Relaxed structures: Ti2AuAg

The crystal structure of Ti2AuAg was changed from Pmma to Pmm2 or I4/mmm. The composition was held, and the atoms and the lattice relaxed within each structure's symmetry.

Ti2AuAg (Pmm2), spin-polarized, relaxed in PBEsol (GPAW):
{"group": "Pmm2", "cell": {"a": 2.861, "b": 4.621, "c": 4.948}, "sites": [["Ag", "1c", 0.5, 0, 0.522], ["Au", "1d", 0.5, 0.5, 0.8729], ["Ti", "1a", 0, 0, 0.014], ["Ti", "1b", 0, 0.5, 0.3794]]}

Ti2AuAg (I4/mmm), relaxed in PBEsol (GPAW):
{"group": "I4/mmm", "cell": {"a": 3.986, "c": 8.188}, "sites": [["Ag", "2a", 0, 0, 0], ["Au", "2b", 0, 0, 0.5], ["Ti", "4d", 0, 0.5, 0.25]]}
